Relaxed structures: As2AlB3N6

Hydrostatic pressure was applied to As2AlB3N6. The atoms and the lattice relaxed at each pressure.

As2AlB3N6 (P3m1), at 2 GPa, relaxed in PBE+D3(BJ) (VASP):
{"group": "P3m1", "cell": {"a": 2.66, "c": 20.296}, "sites": [["Al", "1a", 0, 0, 0.384], ["As", "1a", 0, 0, 0.2435], ["As", "1a", 0, 0, 0.7619], ["B", "1a", 0, 0, 0.0847], ["B", "1a", 0, 0, 0.5669], ["B", "1a", 0, 0, 0.9287], ["N", "1b", "1/3", "2/3", 0.3074], ["N", "1b", "1/3", "2/3", 0.568], ["N", "1b", "1/3", "2/3", 0.929], ["N", "1c", "2/3", "1/3", 0.0846], ["N", "1c", "2/3", "1/3", 0.4313], ["N", "1c", "2/3", "1/3", 0.7102]]}

As2AlB3N6 (P3m1), at 4 GPa, relaxed in PBE+D3(BJ) (VASP):
{"group": "P3m1", "cell": {"a": 2.652, "c": 19.769}, "sites": [["Al", "1a", 0, 0, 0.3841], ["As", "1a", 0, 0, 0.2408], ["As", "1a", 0, 0, 0.7632], ["B", "1a", 0, 0, 0.083], ["B", "1a", 0, 0, 0.5684], ["B", "1a", 0, 0, 0.9287], ["N", "1b", "1/3", "2/3", 0.3069], ["N", "1b", "1/3", "2/3", 0.5696], ["N", "1b", "1/3", "2/3", 0.929], ["N", "1c", "2/3", "1/3", 0.0829], ["N", "1c", "2/3", "1/3", 0.4334], ["N", "1c", "2/3", "1/3", 0.71]]}

As2AlB3N6 (P3m1), at 6 GPa, relaxed in PBE+D3(BJ) (VASP):
{"group": "P3m1", "cell": {"a": 2.644, "c": 19.375}, "sites": [["Al", "1a", 0, 0, 0.3841], ["As", "1a", 0, 0, 0.2389], ["As", "1a", 0, 0, 0.7643], ["B", "1a", 0, 0, 0.0817], ["B", "1a", 0, 0, 0.5694], ["B", "1a", 0, 0, 0.9285], ["N", "1b", "1/3", "2/3", 0.3067], ["N", "1b", "1/3", "2/3", 0.5707], ["N", "1b", "1/3", "2/3", 0.9289], ["N", "1c", "2/3", "1/3", 0.0816], ["N", "1c", "2/3", "1/3", 0.4352], ["N", "1c", "2/3", "1/3", 0.71]]}

As2AlB3N6 (P3m1), at 8 GPa, relaxed in PBE+D3(BJ) (VASP):
{"group": "P3m1", "cell": {"a": 2.636, "c": 19.06}, "sites": [["Al", "1a", 0, 0, 0.3841], ["As", "1a", 0, 0, 0.2372], ["As", "1a", 0, 0, 0.765], ["B", "1a", 0, 0, 0.0808], ["B", "1a", 0, 0, 0.5702], ["B", "1a", 0, 0, 0.9285], ["N", "1b", "1/3", "2/3", 0.3066], ["N", "1b", "1/3", "2/3", 0.5716], ["N", "1b", "1/3", "2/3", 0.929], ["N", "1c", "2/3", "1/3", 0.0806], ["N", "1c", "2/3", "1/3", 0.4367], ["N", "1c", "2/3", "1/3", 0.7097]]}
